Relaxed structures: Rb3FeO3

In Rb3FeO3, one O atom in 12 (5-fold site) was replaced by N or F. All runs used one cell of 28 atoms, in which the atoms and the lattice relaxed.

Rb3FeO3 (C2/m), spin-polarized, relaxed in r2SCAN+rVV10:
{"group": "C2/m", "cell": {"a": 7.397, "b": 11.337, "c": 6.729, "beta": 104.14}, "sites": [["Fe", "4i", 0.163, 0, 0.1436], ["O", "4i", 0.0968, 0, 0.8456], ["O", "8j", 0.2152, 0.3663, 0.7344], ["Rb", "4g", 0, 0.2653, 0], ["Rb", "4h", 0, 0.1873, 0.5], ["Rb", "4i", 0.1264, 0.5, 0.3474]]}

Rb3FeO3 (C2/m), spin-polarized, relaxed in B3LYP:
{"group": "C2/m", "cell": {"a": 7.481, "b": 11.764, "c": 6.921, "beta": 103.47}, "sites": [["Fe", "4i", 0.162, 0, 0.6454], ["O", "4i", 0.0993, 0, 0.3529], ["O", "8j", 0.2177, 0.3696, 0.2371], ["Rb", "4g", 0, 0.1938, 0], ["Rb", "4h", 0, 0.2619, 0.5], ["Rb", "4i", 0.1274, 0.5, 0.8462]]}

N substituting for O (5-fold site) in Rb3FeO3 (C2/m), 1 in 12, spin-polarized, relaxed in HSE06:
28
Lattice="7.3934 0 0.0229 -2.0687 -5.8106 -6.673 -2.0687 5.8106 -6.673" pbc="T T T"
Rb -1.619 0 -12.313
Fe 1.497 0 -10.975
O 3.44 0 -10.964
Rb -1.241 -2.771 -10.013
Rb -1.241 2.771 -10.013
O 1.472 0 -9.024
Fe 3.415 0 -9.01
O 0.408 -4.286 -8.236
O 4.113 -1.522 -8.214
O 4.113 1.522 -8.214
O 0.408 4.286 -8.236
Rb -0.864 0 -7.675
Rb -2.065 -3.547 -6.663
Rb 1.622 -2.241 -6.658
Rb 1.622 2.241 -6.658
Rb -2.065 3.547 -6.663
Rb 4.126 0 -5.627
O 2.869 -4.288 -5.097
O -0.854 -1.503 -5.089
O -0.854 1.503 -5.089
O 2.869 4.288 -5.097
N 1.642 0 -4.361
Fe -0.116 0 -4.307
Rb 4.514 -2.777 -3.305
Rb 4.514 2.777 -3.305
O -0.174 0 -2.392
Fe 1.759 0 -2.338
Rb 4.883 0 -1.007

N substituting for O (5-fold site) in Rb3FeO3 (C2/m), 1 in 12, spin-polarized, relaxed in PBEsol:
28
Lattice="7.3231 0 -0.06 -1.9753 -5.6956 -6.4845 -1.9753 5.6956 -6.4845" pbc="T T T"
Rb -1.445 0 -12.001
O 3.54 0 -10.785
Fe 1.622 0 -10.687
Rb -1.116 -2.679 -9.749
Rb -1.116 2.679 -9.749
Fe 3.454 0 -8.858
O 1.535 0 -8.762
O 4.15 -1.515 -8.056
O 4.15 1.515 -8.056
O 0.49 -4.18 -8.031
O 0.49 4.18 -8.031
Rb -0.807 0 -7.475
Rb -1.968 -3.552 -6.486
Rb 1.68 -2.146 -6.523
Rb 1.68 2.146 -6.523
Rb -1.968 3.552 -6.486
Rb 4.174 0 -5.541
O 2.9 -4.18 -5.002
O -0.771 -1.47 -4.968
O -0.771 1.47 -4.968
O 2.9 4.18 -5.002
Fe -0.022 0 -4.151
N 1.705 0 -4.235
Rb 4.506 -2.671 -3.282
Rb 4.506 2.671 -3.282
Fe 1.759 0 -2.35
O -0.18 0 -2.276
Rb 4.815 0 -1.031

N substituting for O (5-fold site) in Rb3FeO3 (C2/m), 1 in 12, spin-polarized, relaxed in r2SCAN:
28
Lattice="7.3991 0 -0.0011 -2.0488 -5.7445 -6.5946 -2.0488 5.7445 -6.5946" pbc="T T T"
Rb -1.575 0 -12.182
Fe 1.529 0 -10.851
O 3.472 0 -10.885
Rb -1.207 -2.709 -9.9
Rb -1.207 2.709 -9.9
O 1.504 0 -8.903
Fe 3.446 0 -8.935
O 0.438 -4.22 -8.145
O 4.142 -1.521 -8.133
O 4.142 1.521 -8.133
O 0.438 4.22 -8.145
Rb -0.85 0 -7.582
Rb -2.043 -3.56 -6.59
Rb 1.645 -2.18 -6.603
Rb 1.645 2.18 -6.603
Rb -2.043 3.56 -6.59
Rb 4.148 0 -5.578
O 2.883 -4.224 -5.057
O 2.883 4.224 -5.057
O -0.833 -1.495 -5.035
O -0.833 1.495 -5.035
N 1.65 0 -4.318
Fe -0.089 0 -4.242
Rb 4.529 -2.718 -3.29
Rb 4.529 2.718 -3.29
O -0.169 0 -2.335
Fe 1.77 0 -2.336
Rb 4.879 0 -1.012

N substituting for O (5-fold site) in Rb3FeO3 (C2/m), 1 in 12, spin-polarized, relaxed in r2SCAN+rVV10:
28
Lattice="7.3669 0 -0.0019 -2.0393 -5.6772 -6.5432 -2.0393 5.6772 -6.5432" pbc="T T T"
Rb -1.568 0 -12.088
Fe 1.519 0 -10.764
O 3.458 0 -10.813
Rb -1.2 -2.658 -9.824
Rb -1.2 2.658 -9.824
Fe 3.437 0 -8.868
O 1.497 0 -8.822
O 0.442 -4.157 -8.076
O 4.13 -1.516 -8.066
O 4.13 1.516 -8.066
O 0.442 4.157 -8.076
Rb -0.847 0 -7.52
Rb 1.637 -2.141 -6.556
Rb 1.637 2.141 -6.556
Rb -2.033 -3.537 -6.54
Rb -2.033 3.537 -6.54
Rb 4.126 0 -5.535
O 2.866 -4.161 -5.023
O -0.834 -1.49 -4.999
O -0.834 1.49 -4.999
O 2.866 4.161 -5.023
N 1.645 0 -4.293
Fe -0.093 0 -4.205
Rb 4.511 -2.667 -3.266
Rb 4.511 2.667 -3.266
O -0.169 0 -2.303
Fe 1.768 0 -2.319
Rb 4.858 0 -1.002

N substituting for O (5-fold site) in Rb3FeO3 (C2/m), 1 in 12, spin-polarized, relaxed in B3LYP:
28
Lattice="7.4536 0 0.0235 -2.0858 -5.8938 -6.7544 -2.0858 5.8938 -6.7544" pbc="T T T"
Rb -1.638 0 -12.461
Fe 1.512 0 -11.107
O 3.47 0 -11.087
Rb -1.25 -2.805 -10.134
Rb -1.25 2.805 -10.134
O 1.481 0 -9.142
Fe 3.438 0 -9.119
O 0.403 -4.355 -8.348
O 4.138 -1.534 -8.318
O 4.138 1.534 -8.318
O 0.403 4.355 -8.348
Rb -0.865 0 -7.771
Rb -2.084 -3.585 -6.746
Rb 1.635 -2.289 -6.74
Rb 1.635 2.289 -6.74
Rb -2.084 3.585 -6.746
Rb 4.162 0 -5.691
O 2.899 -4.359 -5.152
O 2.899 4.359 -5.152
O -0.851 -1.517 -5.147
O -0.851 1.517 -5.147
Fe -0.106 0 -4.359
N 1.644 0 -4.401
Rb 4.555 -2.814 -3.346
Rb 4.555 2.814 -3.346
O -0.181 0 -2.424
Fe 1.762 0 -2.367
Rb 4.922 0 -1.026

F substituting for O (5-fold site) in Rb3FeO3 (C2/m), 1 in 12, spin-polarized, relaxed in HSE06:
28
Lattice="7.4729 0 0.0703 -2.1326 -5.7672 -6.8584 -2.1326 5.7672 -6.8584" pbc="T T T"
Rb -1.688 0 -12.54
Fe 1.415 0 -11.276
O 3.353 0 -11.283
Rb -1.497 -2.846 -10.245
Rb -1.497 2.846 -10.245
O 1.412 0 -9.323
Fe 3.355 0 -9.328
O 4.054 -1.525 -8.527
O 4.054 1.525 -8.527
O 0.281 -4.234 -8.208
O 0.281 4.234 -8.208
Rb -0.888 0 -8.019
Rb 1.559 -2.285 -6.831
Rb 1.559 2.285 -6.831
Rb 5.325 -3.525 -6.714
Rb 5.325 3.525 -6.714
Rb 4.151 0 -6.06
O -0.909 -1.585 -5.362
O -0.909 1.585 -5.362
O 2.838 -4.241 -5.206
O 2.838 4.241 -5.206
Fe -0.56 0 -4.482
F 2.92 0 -3.823
Rb 4.381 -2.681 -3.404
Rb 4.381 2.681 -3.404
O 0.024 0 -2.651
Fe 1.843 0 -2.168
Rb 4.98 0 -1.032

F substituting for O (5-fold site) in Rb3FeO3 (C2/m), 1 in 12, spin-polarized, relaxed in PBEsol:
28
Lattice="7.4237 0 0.0206 -2.0749 -5.6531 -6.6838 -2.0749 5.6531 -6.6838" pbc="T T T"
Rb -1.568 0 -12.197
O 3.402 0 -11.107
Fe 1.491 0 -10.981
Rb -1.385 -2.809 -9.994
Rb -1.385 2.809 -9.994
Fe 3.378 0 -9.178
O 1.46 0 -9.047
O 4.084 -1.522 -8.38
O 4.084 1.522 -8.38
O 0.326 -4.115 -7.973
O 0.326 4.115 -7.973
Rb -0.884 0 -7.863
Rb 1.598 -2.166 -6.692
Rb 1.598 2.166 -6.692
Rb 5.316 -3.516 -6.591
Rb 5.316 3.516 -6.591
Rb 4.149 0 -5.966
O -0.886 -1.547 -5.244
O -0.886 1.547 -5.244
O 2.854 -4.132 -5.089
O 2.854 4.132 -5.089
Fe -0.529 0 -4.387
F 3.004 0 -3.72
Rb 4.38 -2.587 -3.347
Rb 4.38 2.587 -3.347
O 0.045 0 -2.636
Fe 1.833 0 -2.104
Rb 4.902 0 -1.034

F substituting for O (5-fold site) in Rb3FeO3 (C2/m), 1 in 12, spin-polarized, relaxed in r2SCAN:
28
Lattice="7.4855 0 0.0561 -2.1239 -5.6847 -6.7769 -2.1239 5.6847 -6.7769" pbc="T T T"
Rb -1.674 0 -12.378
O 3.354 0 -11.197
Fe 1.42 0 -11.129
Rb -1.431 -2.797 -10.138
Rb -1.431 2.797 -10.138
O 1.441 0 -9.175
Fe 3.382 0 -9.248
O 4.086 -1.525 -8.447
O 4.086 1.525 -8.447
O 0.295 -4.149 -8.095
O 0.295 4.149 -8.095
Rb -0.9 0 -7.933
Rb 1.578 -2.187 -6.773
Rb 1.578 2.187 -6.773
Rb 5.326 -3.522 -6.663
Rb 5.326 3.522 -6.663
Rb 4.162 0 -6.001
O -0.916 -1.563 -5.304
O -0.916 1.563 -5.304
O 2.833 -4.159 -5.142
O 2.833 4.159 -5.142
Fe -0.554 0 -4.425
F 2.972 0 -3.76
Rb 4.42 -2.611 -3.377
Rb 4.42 2.611 -3.377
O 0.027 0 -2.62
Fe 1.843 0 -2.137
Rb 4.956 0 -1.028

F substituting for O (5-fold site) in Rb3FeO3 (C2/m), 1 in 12, spin-polarized, relaxed in r2SCAN+rVV10:
28
Lattice="7.509 0 0.0513 -2.1274 -5.6044 -6.6436 -2.1274 5.6044 -6.6436" pbc="T T T"
Rb -1.681 0 -12.128
O 3.353 0 -11.022
Fe 1.424 0 -10.892
Rb -1.389 -2.752 -9.95
Rb -1.389 2.752 -9.95
Fe 3.429 0 -9.08
O 1.493 0 -8.943
O 4.142 -1.52 -8.291
O 4.142 1.52 -8.291
O 0.356 -4.078 -7.978
O 0.356 4.078 -7.978
Rb -0.878 0 -7.778
Rb 5.355 -3.5 -6.558
Rb 1.603 -2.096 -6.613
Rb 1.603 2.096 -6.613
Rb 5.355 3.5 -6.558
Rb 4.22 0 -5.885
O -0.917 -1.549 -5.18
O -0.917 1.549 -5.18
O 2.831 -4.086 -5.031
O 2.831 4.086 -5.031
Fe -0.609 0 -4.259
F 2.639 0 -3.923
Rb 4.451 -2.56 -3.304
Rb 4.451 2.56 -3.304
O -0.008 0 -2.457
Fe 1.842 0 -2.116
Rb 4.978 0 -0.957

F substituting for O (5-fold site) in Rb3FeO3 (C2/m), 1 in 12, spin-polarized, relaxed in B3LYP:
28
Lattice="7.5157 0 0.0859 -2.1579 -5.8557 -6.9793 -2.1579 5.8557 -6.9793" pbc="T T T"
Rb -1.709 0 -12.758
Fe 1.413 0 -11.479
O 3.366 0 -11.447
Rb -1.572 -2.895 -10.408
Rb -1.572 2.895 -10.408
O 1.378 0 -9.513
Fe 3.333 0 -9.476
O 4.025 -1.539 -8.661
O 4.025 1.539 -8.661
O 0.24 -4.308 -8.332
O 0.24 4.308 -8.332
Rb -0.92 0 -8.17
Rb 1.549 -2.356 -6.946
Rb 1.549 2.356 -6.946
Rb 5.346 -3.56 -6.792
Rb 5.346 3.56 -6.792
Rb 4.133 0 -6.143
O -0.915 -1.6 -5.465
O -0.915 1.6 -5.465
O 2.866 -4.316 -5.298
O 2.866 4.316 -5.298
Fe -0.541 0 -4.607
F 3.099 0 -3.775
Rb 4.361 -2.726 -3.448
Rb 4.361 2.726 -3.448
O 0.065 0 -2.776
Fe 1.862 0 -2.194
Rb 5.032 0 -1.092
